Relaxed structures: Ge3C2

Hydrostatic pressure was applied to Ge3C2. The atoms and the lattice relaxed at each pressure.

Ge3C2 (I-4m2), unstable to distortion according to a learned potential, relaxed in r2SCAN+rVV10 (VASP):
{"group": "I-4m2", "cell": {"a": 2.915, "c": 35.604}, "sites": [["C", "2b", 0, 0, 0.5], ["C", "2d", 0, 0.5, 0.75], ["C", "4e", 0, 0, 0.2741], ["Ge", "4e", 0, 0, 0.1302], ["Ge", "4f", 0, 0.5, 0.1906], ["Ge", "4f", 0, 0.5, 0.5356]]}

Ge3C2 (I-4m2), unstable to distortion according to a learned potential, relaxed in rev-vdW-DF2 (VASP):
{"group": "I-4m2", "cell": {"a": 2.931, "c": 35.596}, "sites": [["C", "2b", 0, 0, 0.5], ["C", "2d", 0, 0.5, 0.75], ["C", "4e", 0, 0, 0.274], ["Ge", "4e", 0, 0, 0.1289], ["Ge", "4f", 0, 0.5, 0.1903], ["Ge", "4f", 0, 0.5, 0.5361]]}

Ge3C2 (I-4m2), at 2 GPa, relaxed in r2SCAN+rVV10 (VASP):
{"group": "I-4m2", "cell": {"a": 2.807, "c": 35.8}, "sites": [["C", "2b", 0, 0, 0.5], ["C", "2d", 0, 0.5, 0.75], ["C", "4e", 0, 0, 0.2734], ["Ge", "4e", 0, 0, 0.0986], ["Ge", "4f", 0, 0.5, 0.1847], ["Ge", "4f", 0, 0.5, 0.5351]]}

Ge3C2 (I-4m2), at 2 GPa, relaxed in rev-vdW-DF2 (VASP):
{"group": "I-4m2", "cell": {"a": 2.811, "c": 35.786}, "sites": [["C", "2b", 0, 0, 0.5], ["C", "2d", 0, 0.5, 0.75], ["C", "4e", 0, 0, 0.2733], ["Ge", "4e", 0, 0, 0.1022], ["Ge", "4f", 0, 0.5, 0.1841], ["Ge", "4f", 0, 0.5, 0.5362]]}

Ge3C2 (I-4m2), at 4 GPa, relaxed in r2SCAN+rVV10 (VASP):
{"group": "I-4m2", "cell": {"a": 2.78, "c": 35.391}, "sites": [["C", "2b", 0, 0, 0.5], ["C", "2d", 0, 0.5, 0.75], ["C", "4e", 0, 0, 0.2736], ["Ge", "4e", 0, 0, 0.1013], ["Ge", "4f", 0, 0.5, 0.1839], ["Ge", "4f", 0, 0.5, 0.5361]]}

Ge3C2 (I-4m2), at 4 GPa, relaxed in rev-vdW-DF2 (VASP):
{"group": "I-4m2", "cell": {"a": 2.79, "c": 35.414}, "sites": [["C", "2b", 0, 0, 0.5], ["C", "2d", 0, 0.5, 0.75], ["C", "4e", 0, 0, 0.2735], ["Ge", "4e", 0, 0, 0.1035], ["Ge", "4f", 0, 0.5, 0.1833], ["Ge", "4f", 0, 0.5, 0.5368]]}

Ge3C2 (I-4m2), at 6 GPa, relaxed in r2SCAN+rVV10 (VASP):
{"group": "I-4m2", "cell": {"a": 2.763, "c": 34.9}, "sites": [["C", "2b", 0, 0, 0.5], ["C", "2d", 0, 0.5, 0.75], ["C", "4e", 0, 0, 0.2739], ["Ge", "4e", 0, 0, 0.1039], ["Ge", "4f", 0, 0.5, 0.1832], ["Ge", "4f", 0, 0.5, 0.537]]}

Ge3C2 (I-4m2), at 6 GPa, relaxed in rev-vdW-DF2 (VASP):
{"group": "I-4m2", "cell": {"a": 2.774, "c": 35.093}, "sites": [["C", "2b", 0, 0, 0.5], ["C", "2d", 0, 0.5, 0.75], ["C", "4e", 0, 0, 0.2737], ["Ge", "4e", 0, 0, 0.1048], ["Ge", "4f", 0, 0.5, 0.1829], ["Ge", "4f", 0, 0.5, 0.5373]]}
